Relaxed structures: GdCo2B2

The outermost plane of Co on both faces of a (101) film of GdCo2B2 was replaced by Fe, Ir or Pt. The film has 15 atoms in its cell. They relaxed, at the in-plane lattice that an earlier step gave it.

A (101) film of GdCo2B2, about 10 Å thick, spin-polarized, relaxed in PBEsol:
15
Lattice="3.5176 0 0 -1.7588 5.0257 0 0 0 21.8764" pbc="T T F"
B 1.759 0.845 6.64
Co 0 1.506 6.899
Gd 1.759 3.756 7.586
Co 1.759 0.992 8.527
B 0 1.879 8.831
B 0 4.486 9.784
Co 0 0.351 10.116
Gd 1.759 2.564 10.938
Co 0 4.776 11.761
B 0 0.641 12.092
B 0 3.248 13.046
Co 1.759 4.135 13.35
Gd 1.759 1.372 14.29
Co 0 3.621 14.977
B 1.759 4.282 15.236

A (101) film of GdCo2B2, about 10 Å thick, spin-polarized, relaxed in r2SCAN (doubtful):
15
Lattice="3.5176 0 0 -1.7588 5.0257 0 0 0 21.8764" pbc="T T F"
B 1.759 0.832 6.587
Co 0 1.509 6.838
Gd 1.759 3.749 7.522
Co 1.759 0.984 8.479
B 0 1.838 8.78
B 0 4.527 9.788
Co 0 0.353 10.105
Gd 1.759 2.564 10.938
Co 0 4.774 11.772
B 0 0.6 12.088
B 0 3.289 13.096
Co 1.759 4.143 13.397
Gd 1.759 1.378 14.354
Co 0 3.618 15.039
B 1.759 4.295 15.289

A (101) film of GdCo2B2, about 10 Å thick, with Fe for the outermost Co, spin-polarized, relaxed in PBEsol:
15
Lattice="3.5176 0 0 -1.7588 5.0257 0 0 0 21.5964" pbc="T T F"
B 1.759 0.903 6.469
Fe 0 1.568 6.729
Gd 1.759 3.823 7.402
Co 1.759 1.005 8.386
B 0 1.864 8.653
B 0 4.523 9.653
Co 0 0.356 9.976
Gd 1.759 2.564 10.798
Co 0 4.772 11.621
B 0 0.605 11.944
B 0 3.264 12.944
Co 1.759 4.122 13.211
Gd 1.759 1.304 14.194
Fe 0 3.559 14.867
B 1.759 4.224 15.128

A (101) film of GdCo2B2, about 10 Å thick, with Fe for the outermost Co, spin-polarized, relaxed in r2SCAN:
15
Lattice="3.5176 0 0 -1.7588 5.0257 0 0 0 21.5964" pbc="T T F"
B 1.759 0.702 6.416
Fe 0 1.435 6.661
Gd 1.759 3.75 7.405
Co 1.759 0.973 8.327
B 0 1.84 8.636
B 0 4.533 9.653
Co 0 0.356 9.965
Gd 1.759 2.564 10.798
Co 0 4.771 11.632
B 0 0.594 11.944
B 0 3.287 12.96
Co 1.759 4.154 13.269
Gd 1.759 1.377 14.191
Fe 0 3.693 14.936
B 1.759 4.425 15.18

A (101) film of GdCo2B2, about 10 Å thick, with Ir for the outermost Co, spin-polarized, relaxed in PBEsol:
15
Lattice="3.5176 0 0 -1.7588 5.0257 0 0 0 21.5964" pbc="T T F"
B 1.759 0.674 6.403
Ir 0 1.583 6.61
Gd 1.759 3.778 7.461
Co 1.759 0.967 8.362
B 0 1.878 8.693
B 0 4.478 9.65
Co 0 0.348 9.975
Gd 1.759 2.564 10.798
Co 0 4.779 11.621
B 0 0.65 11.947
B 0 3.249 12.903
Co 1.759 4.16 13.234
Gd 1.759 1.349 14.135
Ir 0 3.544 14.987
B 1.759 4.453 15.193

A (101) film of GdCo2B2, about 10 Å thick, with Ir for the outermost Co, spin-polarized, relaxed in r2SCAN:
15
Lattice="3.5176 0 0 -1.7588 5.0257 0 0 0 21.5964" pbc="T T F"
B 1.759 0.673 6.347
Ir 0 1.57 6.56
Gd 1.759 3.767 7.409
Co 1.759 0.956 8.324
B 0 1.838 8.651
B 0 4.508 9.651
Co 0 0.35 9.965
Gd 1.759 2.564 10.798
Co 0 4.777 11.631
B 0 0.619 11.946
B 0 3.289 12.945
Co 1.759 4.171 13.272
Gd 1.759 1.36 14.188
Ir 0 3.557 15.036
B 1.759 4.454 15.249

A (101) film of GdCo2B2, about 10 Å thick, with Pt for the outermost Co, spin-polarized, relaxed in PBEsol:
15
Lattice="3.5176 0 0 -1.7588 5.0257 0 0 0 21.5964" pbc="T T F"
B 1.759 0.551 6.416
Pt 0 1.512 6.576
Gd 1.759 3.741 7.503
Co 1.759 0.971 8.366
B 0 1.893 8.738
B 0 4.458 9.647
Co 0 0.346 9.971
Gd 1.759 2.564 10.798
Co 0 4.781 11.625
B 0 0.669 11.95
B 0 3.234 12.859
Co 1.759 4.156 13.23
Gd 1.759 1.386 14.093
Pt 0 3.616 15.02
B 1.759 4.576 15.181

A (101) film of GdCo2B2, about 10 Å thick, with Pt for the outermost Co, spin-polarized, relaxed in r2SCAN:
15
Lattice="3.5176 0 0 -1.7588 5.0257 0 0 0 21.5964" pbc="T T F"
B 1.759 0.552 6.344
Pt 0 1.506 6.511
Gd 1.759 3.741 7.445
Co 1.759 0.961 8.324
B 0 1.848 8.692
B 0 4.492 9.644
Co 0 0.345 9.965
Gd 1.759 2.564 10.798
Co 0 4.782 11.631
B 0 0.635 11.952
B 0 3.279 12.904
Co 1.759 4.166 13.273
Gd 1.759 1.387 14.151
Pt 0 3.621 15.086
B 1.759 4.575 15.252
